Relaxed structures: Ga4Al2PSb5

Biaxial strain was applied to Ga4Al2PSb5 in the (10-10) plane. Positive strain is tensile. Indices refer to the conventional cell of the ordered crystal (R3). The atoms and the rest of the lattice relaxed, so that the only stress is the imposed one.

Ga4Al2PSb5 (R3), -1.5% biaxial strain in the (10-10) plane, relaxed in HSE06 (VASP):
12
Lattice="-3.6262 6.902 2.1436 3.6262 6.902 2.1436 0 6.9022 -4.2879" pbc="T T T"
Sb -1.125 11.225 -2.138
Ga -1.164 6.957 -1.958
Sb -0.025 0.758 0.004
Al 0.005 3.368 0.003
Ga 2.23 6.959 -0.044
P -0.021 7.773 0
Ga 0.006 10.187 -0.001
Sb 2.412 11.223 0.048
Sb -0.026 14.739 -0.005
Al 0.004 17.374 -0.003
Ga -1.088 6.959 2.002
Sb -1.208 11.227 2.089

Ga4Al2PSb5 (R3), -1.5% biaxial strain in the (10-10) plane, relaxed in PBEsol (VASP):
12
Lattice="-3.6169 6.8819 2.142 3.6169 6.8819 2.1419 0 6.8821 -4.2847" pbc="T T T"
Sb -1.112 11.197 -2.13
Ga -1.16 6.942 -1.946
Ga 2.227 6.942 -0.054
Sb -0.022 0.722 0.006
Al -0.005 3.336 0.003
P -0.016 7.749 0.001
Ga -0.001 10.146 -0.001
Sb -0.022 14.712 -0.007
Al -0.003 17.351 -0.004
Sb 2.391 11.195 0.056
Ga -1.068 6.943 1.999
Sb -1.211 11.197 2.072

Ga4Al2PSb5 (R3), -1.5% biaxial strain in the (10-10) plane, relaxed in r2SCAN (VASP):
12
Lattice="-3.627 6.9115 2.145 3.627 6.9115 2.145 0 6.9118 -4.2909" pbc="T T T"
Sb -1.127 11.243 -2.137
Ga -1.16 6.967 -1.956
Sb -0.023 0.761 0.004
Al 0 3.375 0.002
Ga 2.231 6.966 -0.044
P -0.017 7.785 0.001
Ga 0.003 10.199 -0.002
Sb 2.406 11.242 0.047
Sb -0.023 14.758 -0.004
Al 0.001 17.395 -0.003
Ga -1.084 6.967 2.001
Sb -1.209 11.243 2.086

Ga4Al2PSb5 (R3), -3% biaxial strain in the (10-10) plane, relaxed in HSE06 (VASP):
12
Lattice="-3.571 6.7968 2.1655 3.571 6.7968 2.1655 0 6.7972 -4.3326" pbc="T T T"
Sb -1.062 11.048 -2.16
Ga -1.171 6.855 -1.974
Sb -0.068 0.729 0.009
Al 0.024 3.317 0.006
Ga 2.176 6.861 -0.046
P -0.058 7.65 0
Ga 0.023 10.034 -0.003
Sb 2.418 11.041 0.049
Sb -0.068 14.516 -0.011
Al 0.023 17.128 -0.006
Ga -1.091 6.861 2.02
Sb -1.146 11.053 2.106

Ga4Al2PSb5 (R3), -3% biaxial strain in the (10-10) plane, relaxed in PBEsol (VASP):
12
Lattice="-3.5618 6.777 2.1672 3.5618 6.777 2.1672 0 6.7776 -4.3366" pbc="T T T"
Sb -1.044 11.02 -2.155
Ga -1.17 6.841 -1.963
Ga 2.173 6.844 -0.058
Sb -0.068 0.688 0.012
Al 0.014 3.282 0.008
P -0.054 7.626 0
Ga 0.018 9.995 -0.003
Sb -0.068 14.492 -0.015
Al 0.016 17.111 -0.008
Sb 2.401 11.013 0.059
Ga -1.071 6.848 2.02
Sb -1.148 11.022 2.092

Ga4Al2PSb5 (R3), -3% biaxial strain in the (10-10) plane, relaxed in r2SCAN (VASP):
12
Lattice="-3.5718 6.8061 2.1681 3.5718 6.8061 2.1681 0 6.8069 -4.3388" pbc="T T T"
Sb -1.073 11.067 -2.157
Ga -1.157 6.865 -1.975
Sb -0.056 0.734 0.009
Al 0.008 3.326 0.007
Ga 2.19 6.867 -0.047
P -0.044 7.661 -0.001
Ga 0.012 10.044 -0.003
Sb 2.403 11.06 0.049
Sb -0.056 14.532 -0.013
Al 0.009 17.147 -0.006
Ga -1.078 6.87 2.018
Sb -1.157 11.068 2.106

Ga4Al2PSb5 (R3), -4.5% biaxial strain in the (10-10) plane, relaxed in HSE06 (VASP):
12
Lattice="-3.5158 6.6916 2.1926 3.5158 6.6916 2.1927 0 6.6923 -4.3876" pbc="T T T"
Sb -0.967 10.872 -2.187
Ga -1.207 6.749 -1.993
Sb -0.143 0.704 0.016
Al 0.073 3.267 0.01
Ga 2.097 6.762 -0.048
P -0.123 7.526 0
Ga 0.063 9.88 -0.005
Sb -0.142 14.293 -0.018
Al 0.07 16.88 -0.01
Sb 2.453 10.855 0.05
Ga -1.122 6.764 2.043
Sb -1.051 10.883 2.13

Ga4Al2PSb5 (R3), -4.5% biaxial strain in the (10-10) plane, relaxed in PBEsol (VASP):
12
Lattice="-3.5066 6.672 2.199 3.5068 6.672 2.1994 -0.0003 6.6731 -4.4019" pbc="T T T"
Sb -0.936 10.845 -2.189
Ga -1.215 6.738 -1.984
Ga 2.088 6.746 -0.062
Sb -0.156 0.654 0.019
Al 0.069 3.226 0.013
P -0.128 7.503 0
Ga 0.065 9.844 -0.007
Sb -0.153 14.274 -0.024
Al 0.072 16.871 -0.011
Sb 2.448 10.826 0.061
Ga -1.109 6.754 2.046
Sb -1.045 10.851 2.12

Ga4Al2PSb5 (R3), -4.5% biaxial strain in the (10-10) plane, relaxed in r2SCAN (VASP):
12
Lattice="-3.5165 6.7008 2.1981 3.5166 6.7008 2.1983 -0.0002 6.7017 -4.3995" pbc="T T T"
Sb -0.999 10.888 -2.185
Ga -1.169 6.767 -1.997
Ga 2.132 6.768 -0.052
Sb -0.111 0.704 0.013
Al 0.03 3.275 0.011
P -0.088 7.538 -0.001
Ga 0.034 9.895 -0.002
Sb -0.11 14.304 -0.022
Al 0.033 16.898 -0.008
Sb 2.422 10.879 0.05
Ga -1.088 6.774 2.041
Sb -1.085 10.891 2.135

Ga4Al2PSb5 (R3), -4.5% biaxial strain in the (10-10) plane, other dimensions held, relaxed in HSE06 (VASP):
12
Lattice="-3.5158 6.6918 2.1255 3.5158 6.6918 2.1255 0 6.6918 -4.251" pbc="T T T"
Sb -1.026 10.882 -2.117
Ga -1.168 6.75 -1.929
Ga 2.132 6.757 -0.055
Sb -0.077 0.69 0.01
Al 0.033 3.242 0.008
P -0.066 7.53 0
Ga 0.029 9.867 -0.003
Sb -0.076 14.311 -0.01
Al 0.031 16.888 -0.005
Sb 2.381 10.872 0.058
Ga -1.072 6.76 1.985
Sb -1.123 10.887 2.057

Ga4Al2PSb5 (R3), -4.5% biaxial strain in the (10-10) plane, other dimensions held, relaxed in PBEsol (VASP):
12
Lattice="-3.5067 6.6724 2.12 3.5067 6.6724 2.12 0 6.6724 -4.24" pbc="T T T"
Sb -0.96 10.858 -2.11
Ga -1.219 6.728 -1.908
Ga 2.083 6.742 -0.072
Sb -0.12 0.636 0.013
Al 0.076 3.189 0.012
P -0.105 7.508 -0.001
Ga 0.062 9.825 -0.005
Sb -0.116 14.307 -0.013
Al 0.072 16.889 -0.006
Sb 2.403 10.837 0.076
Ga -1.091 6.747 1.982
Sb -1.086 10.866 2.032

Ga4Al2PSb5 (R3), -4.5% biaxial strain in the (10-10) plane, other dimensions held, relaxed in r2SCAN (VASP):
12
Lattice="-3.5166 6.7011 2.126 3.5166 6.7011 2.126 0 6.7011 -4.2519" pbc="T T T"
Sb -1.031 10.9 -2.113
Ga -1.161 6.759 -1.926
Ga 2.137 6.763 -0.051
Sb -0.072 0.7 0.012
Al 0.027 3.255 0.006
P -0.06 7.54 0.002
Ga 0.025 9.877 -0.005
Sb -0.071 14.325 -0.009
Al 0.027 16.904 -0.007
Sb 2.374 10.891 0.054
Ga -1.069 6.768 1.984
Sb -1.125 10.902 2.053
